Computed properties of NiV2O6 (C2/m)

NiV2O6 was derived from CoV2O6 (C2) by replacing Co by Ni.

How was it computed?
Structure relaxed by PBEsol in the program Quantum ESPRESSO. Also run on that structure: LDA (VASP).

Computing times, on virtual CPUs of a shared server
Method | k-points | One run
PBEsol (Quantum ESPRESSO) | 10×10×4 | 2.9 min on 16 CPUs
LDA (VASP) | 10×10×4 | not given
One run is the wall time to compute the 9-atom cell from scratch, at fixed geometry with those k-points, plus any analysis of its bands, orbitals and charges, which differs between methods.

The spins were started parallel, and another order may lie lower.

Where are the atoms?
data_NiV2O6
_symmetry_space_group_name_H-M 'C2/m'
_symmetry_Int_Tables_number 12
_cell_length_a 9.601
_cell_length_b 3.241
_cell_length_c 7.09
_cell_angle_alpha 90
_cell_angle_beta 91.89
_cell_angle_gamma 90
loop_
_atom_site_label
_atom_site_fract_x
_atom_site_fract_y
_atom_site_fract_z
O1 0.1848 0 0.4027
O2 0.1242 0 0.7946
O3 0.6018 0 0.1196
V1 0.2774 0 0.6991
Ni1 0 0 0

V has 4 O at 1.64 to 1.82 Å; Ni has 6 O at 1.91 to 2.06 Å.

What does the calculation predict?
Band gap (eV): PBEsol gives 0.44, LDA gives 0.32
Formation energy (eV/atom): PBEsol gives −1.995
Spin moment per atom (μB): PBEsol gives 0.22, LDA gives 0.22
Volume per atom (Å³): PBEsol gives 12.25

In PBEsol the valence edge is mainly Ni d and O p; the conduction edge is mainly V d and Ni d. In VASP, PBEsol gives a band gap of 0.54 eV. The machine-learned potential PET-OMat-S has no result, as it relaxes the parent to another structure.

What has been measured?
A sample of this composition has been made, with a cell that fits P-1 (Le Bail et al., 1990).